Relaxed structures: Ba2SnO4

In Ba2SnO4, one Sn atom in 5 was replaced by Ti, Ru or Pd. All runs used one cell of 35 atoms, in which the atoms and the lattice relaxed.

Ba2SnO4 (I4/mmm), relaxed in r2SCAN+D3(BJ):
{"group": "I4/mmm", "cell": {"a": 4.144, "c": 13.275}, "sites": [["Ba", "4e", 0, 0, 0.3535], ["O", "4c", 0, 0.5, 0], ["O", "4e", 0, 0, 0.1556], ["Sn", "2a", 0, 0, 0]]}

Ti substituting for Sn in Ba2SnO4 (I4/mmm), 1 in 5, relaxed in HSE06:
{"group": "I4/m", "cell": {"a": 9.21, "c": 13.272}, "sites": [["Ba", "4e", 0, 0, 0.3542], ["Ba", "16i", 0.0984, 0.703, 0.1455], ["O", "4c", 0, 0.5, 0], ["O", "4e", 0, 0, 0.1487], ["O", "8h", 0.0967, 0.1932, 0], ["O", "8h", 0.0991, 0.2009, 0.5], ["O", "16i", 0.1037, 0.7, 0.3451], ["Sn", "8h", 0.1028, 0.6992, 0.5], ["Ti", "2a", 0, 0, 0]]}

Ti substituting for Sn in Ba2SnO4 (I4/mmm), 1 in 5, relaxed in PBEsol:
{"group": "I4/m", "cell": {"a": 9.201, "c": 13.169}, "sites": [["Ba", "4e", 0, 0, 0.354], ["Ba", "16i", 0.0983, 0.7034, 0.1457], ["O", "4c", 0, 0.5, 0], ["O", "4e", 0, 0, 0.1508], ["O", "8h", 0.0964, 0.1925, 0], ["O", "8h", 0.099, 0.2012, 0.5], ["O", "16i", 0.1043, 0.6999, 0.3431], ["Sn", "8h", 0.1032, 0.6991, 0.5], ["Ti", "2a", 0, 0, 0]]}

Ti substituting for Sn in Ba2SnO4 (I4/mmm), 1 in 5, relaxed in r2SCAN:
{"group": "I4/m", "cell": {"a": 9.228, "c": 13.322}, "sites": [["Ba", "4e", 0, 0, 0.3538], ["Ba", "16i", 0.0984, 0.703, 0.1458], ["O", "4c", 0, 0.5, 0], ["O", "4e", 0, 0, 0.1492], ["O", "8h", 0.0968, 0.1935, 0], ["O", "8h", 0.0992, 0.201, 0.5], ["O", "16i", 0.1033, 0.6999, 0.345], ["Sn", "8h", 0.1026, 0.6992, 0.5], ["Ti", "2a", 0, 0, 0]]}

Ti substituting for Sn in Ba2SnO4 (I4/mmm), 1 in 5, relaxed in r2SCAN+D3(BJ):
{"group": "I4/m", "cell": {"a": 9.195, "c": 13.278}, "sites": [["Ba", "4e", 0, 0, 0.3534], ["Ba", "16i", 0.0984, 0.7029, 0.1461], ["O", "4c", 0, 0.5, 0], ["O", "4e", 0, 0, 0.1497], ["O", "8h", 0.0968, 0.1934, 0], ["O", "8h", 0.0992, 0.201, 0.5], ["O", "16i", 0.1032, 0.6999, 0.3446], ["Sn", "8h", 0.1026, 0.6992, 0.5], ["Ti", "2a", 0, 0, 0]]}

Ru substituting for Sn in Ba2SnO4 (I4/mmm), 1 in 5, spin-polarized, relaxed in HSE06:
{"group": "I4/m", "cell": {"a": 9.255, "c": 13.204}, "sites": [["Ba", "4e", 0, 0, 0.3544], ["Ba", "16i", 0.0984, 0.703, 0.1444], ["O", "4c", 0, 0.5, 0], ["O", "4e", 0, 0, 0.1486], ["O", "8h", 0.099, 0.1996, 0.5], ["O", "8h", 0.0991, 0.1972, 0], ["O", "16i", 0.1019, 0.7008, 0.3447], ["Ru", "2a", 0, 0, 0], ["Sn", "8h", 0.1011, 0.6999, 0.5]]}

Ru substituting for Sn in Ba2SnO4 (I4/mmm), 1 in 5, spin-polarized, relaxed in PBEsol:
{"group": "I4/m", "cell": {"a": 9.246, "c": 13.094}, "sites": [["Ba", "4e", 0, 0, 0.3541], ["Ba", "16i", 0.0982, 0.7035, 0.1443], ["O", "4c", 0, 0.5, 0], ["O", "4e", 0, 0, 0.1505], ["O", "8h", 0.0988, 0.1996, 0.5], ["O", "8h", 0.099, 0.1966, 0], ["O", "16i", 0.1025, 0.7007, 0.3427], ["Ru", "2a", 0, 0, 0], ["Sn", "8h", 0.1014, 0.6998, 0.5]]}

Ru substituting for Sn in Ba2SnO4 (I4/mmm), 1 in 5, spin-polarized, relaxed in r2SCAN:
{"group": "I4/m", "cell": {"a": 9.275, "c": 13.251}, "sites": [["Ba", "4e", 0, 0, 0.3539], ["Ba", "16i", 0.0984, 0.7029, 0.1445], ["O", "4c", 0, 0.5, 0], ["O", "4e", 0, 0, 0.1492], ["O", "8h", 0.0991, 0.1995, 0.5], ["O", "8h", 0.0995, 0.1979, 0], ["O", "16i", 0.1015, 0.7008, 0.3446], ["Ru", "2a", 0, 0, 0], ["Sn", "8h", 0.1008, 0.7, 0.5]]}

Ru substituting for Sn in Ba2SnO4 (I4/mmm), 1 in 5, spin-polarized, relaxed in r2SCAN+D3(BJ):
{"group": "I4/m", "cell": {"a": 9.243, "c": 13.208}, "sites": [["Ba", "4e", 0, 0, 0.3535], ["Ba", "16i", 0.0984, 0.7029, 0.1449], ["O", "4c", 0, 0.5, 0], ["O", "4e", 0, 0, 0.1496], ["O", "8h", 0.0991, 0.1995, 0.5], ["O", "8h", 0.0995, 0.1978, 0], ["O", "16i", 0.1014, 0.7008, 0.3442], ["Ru", "2a", 0, 0, 0], ["Sn", "8h", 0.1008, 0.7, 0.5]]}

Pd substituting for Sn in Ba2SnO4 (I4/mmm), 1 in 5, relaxed in HSE06:
{"group": "I4/m", "cell": {"a": 9.238, "c": 13.229}, "sites": [["Ba", "4e", 0, 0, 0.3537], ["Ba", "16i", 0.0974, 0.7054, 0.1448], ["O", "4c", 0, 0.5, 0], ["O", "4e", 0, 0, 0.1548], ["O", "8h", 0.0974, 0.1947, 0], ["O", "8h", 0.1, 0.2002, 0.5], ["O", "16i", 0.1032, 0.7002, 0.3455], ["Pd", "2a", 0, 0, 0], ["Sn", "8h", 0.1001, 0.7, 0.5]]}

Pd substituting for Sn in Ba2SnO4 (I4/mmm), 1 in 5, relaxed in PBEsol:
{"group": "I4/m", "cell": {"a": 9.234, "c": 13.115}, "sites": [["Ba", "4e", 0, 0, 0.3532], ["Ba", "16i", 0.0973, 0.7055, 0.1449], ["O", "4c", 0, 0.5, 0], ["O", "4e", 0, 0, 0.1569], ["O", "8h", 0.0978, 0.1949, 0], ["O", "8h", 0.0998, 0.2002, 0.5], ["O", "16i", 0.1035, 0.7002, 0.3434], ["Pd", "2a", 0, 0, 0], ["Sn", "8h", 0.1003, 0.7, 0.5]]}

Pd substituting for Sn in Ba2SnO4 (I4/mmm), 1 in 5, relaxed in r2SCAN:
{"group": "I4/m", "cell": {"a": 9.26, "c": 13.276}, "sites": [["Ba", "4e", 0, 0, 0.3533], ["Ba", "16i", 0.0974, 0.7051, 0.145], ["O", "4c", 0, 0.5, 0], ["O", "4e", 0, 0, 0.1558], ["O", "8h", 0.0982, 0.196, 0], ["O", "8h", 0.1001, 0.2001, 0.5], ["O", "16i", 0.1025, 0.7002, 0.3453], ["Pd", "2a", 0, 0, 0], ["Sn", "8h", 0.0997, 0.7001, 0.5]]}

Pd substituting for Sn in Ba2SnO4 (I4/mmm), 1 in 5, relaxed in r2SCAN+D3(BJ):
{"group": "I4/m", "cell": {"a": 9.227, "c": 13.232}, "sites": [["Ba", "4e", 0, 0, 0.353], ["Ba", "16i", 0.0975, 0.7049, 0.1454], ["O", "4c", 0, 0.5, 0], ["O", "4e", 0, 0, 0.1559], ["O", "8h", 0.0982, 0.196, 0], ["O", "8h", 0.1001, 0.2001, 0.5], ["O", "16i", 0.1023, 0.7002, 0.3449], ["Pd", "2a", 0, 0, 0], ["Sn", "8h", 0.0999, 0.7, 0.5]]}
